Relaxed structures: BiInSeTe2

In a sheet of BiInSeTe2, every In atom was replaced by P, Sc or As. Each began in the structure of BiInSeTe2, and the atoms and the in-plane lattice relaxed within its symmetry.

A sheet of BiScSeTe2, relaxed in PBE (VASP):
5
Lattice="-2.0954 -3.6294 0 4.1909 0 0 0 0 19.8848" pbc="T T F"
Te 2.095 -1.21 6.428
Bi 0 0 8.244
Se 0 -2.42 10.253
Sc 2.095 -1.21 11.882
Te 0 0 13.414

A sheet of BiAsSeTe2, relaxed in PBE (VASP):
5
Lattice="-2.0789 -3.6007 0 4.1577 0 0 0 0 19.6933" pbc="T T F"
Te 2.079 -1.2 6.326
Bi 0 0 8.187
Se 0 -2.4 10.133
As 2.079 -1.2 11.77
Te 0 0 13.312

A sheet of BiAsSeTe2, held on the lattice of BiInSeTe2, relaxed in PBE (VASP):
5
Lattice="-2.1416 -3.7094 0 4.2832 0 0 0 0 20.2425" pbc="T T F"
Te 2.142 -1.236 6.64
Bi 0 0 8.449
Se 0 -2.473 10.336
As 2.142 -1.236 11.935
Te 0 0 13.427
